Relaxed structures: HfZrTaSe6

Sheets with different numbers of layers were taken from layered HfZrTaSe6, stacked as in the bulk. Each sheet stands free in vacuum, and its atoms and in-plane lattice relaxed.

A sheet of HfZrTaSe6 (Cm), 1 layer, relaxed in PBE+D3(BJ):
9
Lattice="9.6326 -0.0006 0 -0.6848 3.5678 0 0 0 16.2826" pbc="T T F"
Se 2.082 0.4 6.499
Se 8.183 1.571 6.501
Se 4.878 2.786 6.546
Ta 6.206 1.191 8.142
Hf 2.763 2.38 8.136
Zr 8.929 3.564 8.138
Se 4.183 0.803 9.751
Se 0.701 1.984 9.781
Se 6.814 3.158 9.752

A sheet of HfZrTaSe6 (Cm), 2 layers, relaxed in PBE+D3(BJ):
18
Lattice="9.6111 -0.0003 0 -0.6832 3.5592 0 0 0 22.3559" pbc="T T F"
Se 2.067 0.397 6.483
Se 8.157 1.566 6.495
Se 4.87 2.78 6.535
Ta 6.188 1.188 8.148
Hf 2.757 2.374 8.113
Zr 8.901 3.554 8.137
Se 4.164 0.799 9.738
Se 0.705 1.981 9.768
Se 6.798 3.15 9.754
Se 2.111 0.405 12.616
Se 8.246 1.583 12.587
Se 4.738 2.755 12.585
Hf 0.009 0.002 14.217
Zr 6.154 1.181 14.231
Ta 2.759 2.375 14.206
Se 4.04 0.776 15.833
Se 0.744 1.988 15.831
Se 6.881 3.166 15.871
